Relaxed structures: CaSrHf2O6

Hydrostatic pressure was applied to CaSrHf2O6. The atoms and the lattice relaxed at each pressure.

CaSrHf2O6 (P4/mmm), unstable to distortion according to a learned potential, relaxed in PBEsol (ABINIT):
{"group": "P4/mmm", "cell": {"a": 4.077, "c": 8.152}, "sites": [["Ca", "1d", 0.5, 0.5, 0.5], ["Hf", "2g", 0, 0, 0.252], ["O", "1a", 0, 0, 0], ["O", "1b", 0, 0, 0.5], ["O", "4i", 0, 0.5, 0.2536], ["Sr", "1c", 0.5, 0.5, 0]]}

CaSrHf2O6 (P4/mmm), unstable to distortion according to a learned potential, relaxed in optB88-vdW (CP2K):
{"group": "P4/mmm", "cell": {"a": 4.095, "c": 8.188}, "sites": [["Ca", "1d", 0.5, 0.5, 0.5], ["Hf", "2g", 0, 0, 0.2524], ["O", "1a", 0, 0, 0], ["O", "1b", 0, 0, 0.5], ["O", "4i", 0, 0.5, 0.2539], ["Sr", "1c", 0.5, 0.5, 0]]}

CaSrHf2O6 (P4/mmm), at 2.5 GPa, relaxed in PBEsol (ABINIT):
{"group": "P4/mmm", "cell": {"a": 4.058, "c": 8.114}, "sites": [["Ca", "1d", 0.5, 0.5, 0.5], ["Hf", "2g", 0, 0, 0.252], ["O", "1a", 0, 0, 0], ["O", "1b", 0, 0, 0.5], ["O", "4i", 0, 0.5, 0.2537], ["Sr", "1c", 0.5, 0.5, 0]]}

CaSrHf2O6 (P4/mmm), at 2.5 GPa, relaxed in optB88-vdW (CP2K):
{"group": "P4/mmm", "cell": {"a": 4.075, "c": 8.149}, "sites": [["Ca", "1d", 0.5, 0.5, 0.5], ["Hf", "2g", 0, 0, 0.2523], ["O", "1a", 0, 0, 0], ["O", "1b", 0, 0, 0.5], ["O", "4i", 0, 0.5, 0.254], ["Sr", "1c", 0.5, 0.5, 0]]}

CaSrHf2O6 (P4/mmm), at 5 GPa, relaxed in PBEsol (ABINIT):
{"group": "P4/mmm", "cell": {"a": 4.04, "c": 8.079}, "sites": [["Ca", "1d", 0.5, 0.5, 0.5], ["Hf", "2g", 0, 0, 0.2519], ["O", "1a", 0, 0, 0], ["O", "1b", 0, 0, 0.5], ["O", "4i", 0, 0.5, 0.2538], ["Sr", "1c", 0.5, 0.5, 0]]}

CaSrHf2O6 (P4/mmm), at 5 GPa, relaxed in optB88-vdW (CP2K):
{"group": "P4/mmm", "cell": {"a": 4.057, "c": 8.112}, "sites": [["Ca", "1d", 0.5, 0.5, 0.5], ["Hf", "2g", 0, 0, 0.2523], ["O", "1a", 0, 0, 0], ["O", "1b", 0, 0, 0.5], ["O", "4i", 0, 0.5, 0.2542], ["Sr", "1c", 0.5, 0.5, 0]]}

CaSrHf2O6 (P4/mmm), at 10 GPa, relaxed in PBEsol (ABINIT):
{"group": "P4/mmm", "cell": {"a": 4.008, "c": 8.014}, "sites": [["Ca", "1d", 0.5, 0.5, 0.5], ["Hf", "2g", 0, 0, 0.2519], ["O", "1a", 0, 0, 0], ["O", "1b", 0, 0, 0.5], ["O", "4i", 0, 0.5, 0.254], ["Sr", "1c", 0.5, 0.5, 0]]}

CaSrHf2O6 (P4/mmm), at 10 GPa, relaxed in optB88-vdW (CP2K):
{"group": "P4/mmm", "cell": {"a": 4.023, "c": 8.044}, "sites": [["Ca", "1d", 0.5, 0.5, 0.5], ["Hf", "2g", 0, 0, 0.2523], ["O", "1a", 0, 0, 0], ["O", "1b", 0, 0, 0.5], ["O", "4i", 0, 0.5, 0.2544], ["Sr", "1c", 0.5, 0.5, 0]]}
